SrYGa (I4/mmm)

The starting structure is a calculated one from the Alexandria database (agm003066430).

How was it computed?
Structure relaxed by r2SCAN in our DFT code. Relaxed separately: the hybrid HSE06 (our DFT code), PBEsol (our DFT code) and the machine-learned potential PET-OMAD-S.

Computing times, on virtual CPUs of a shared AMD EPYC server
Method | k-points | One run
r2SCAN (our DFT code) | 8×8×8 | 60 s on 1 CPU
r2SCAN (GPAW) | 8×8×8 | not given
PBEsol (our DFT code) | 8×8×8 | 37 s on 1 CPU
r2SCAN+SOC (our DFT code) | 8×8×8 | 64 s on 2 CPUs
HSE06 (our DFT code) | 7×7×7 | 32 s on 8 CPUs
PET-OMAD-S | n/a | under 1 s on 1 CPU
One run is the wall time to compute the 6-atom cell from scratch, at fixed geometry with those k-points, plus any analysis of its bands, orbitals and charges, which differs between methods.

HSE06 tends to make a metal's bands too wide and its moments too large, so a GGA is often nearer to measurement. The density of states is a broadened average over interpolated bands, and can be 20% or more from the value at the Fermi level itself.

What does the calculation predict?
Property | r2SCAN | HSE06 | PBEsol | PET-OMAD-S
Formation energy (eV/atom) | −0.424 | −0.401 | −0.355 | −0.344
Volume per atom (Å³) | 32.21 | 32.77 | 30.71 | 31.05
Bulk modulus (GPa) | n/a | n/a | 35 | 33
Density of states at E_F (states/eV per atom) | 0.27 | 0.15 | 0.41 | n/a
Shear modulus (GPa) | n/a | n/a | 21 | 17
Debye temperature from elasticity (K) | n/a | n/a | 230 | 209
Highest phonon at Γ (cm⁻¹) | n/a | 165 | 174 | 161

It has no band gap in r2SCAN. It has none in HSE06 either.

What is known of its stability?
At 0 K, PBEsol finds no imaginary vibration in a supercell of 162 atoms.

Where are the atoms?
The crystal is tetragonal (I4/mmm). Its primitive cell in JSON:
{"lattice_angstrom": [[-5.0647, 0.0, 0.0], [0.0, 5.0647, 0.0], [2.5323, -2.5323, -7.5336]], "species": ["Ga", "Ga", "Sr", "Sr", "Y", "Y"], "fractional": [[0.6069, 0.6069, 0.2139], [0.3931, 0.3931, 0.7861], [0.8164, 0.8164, 0.6328], [0.1836, 0.1836, 0.3672], [0.0, 0.5, 0.0], [0.5, 0.0, 0.0]]}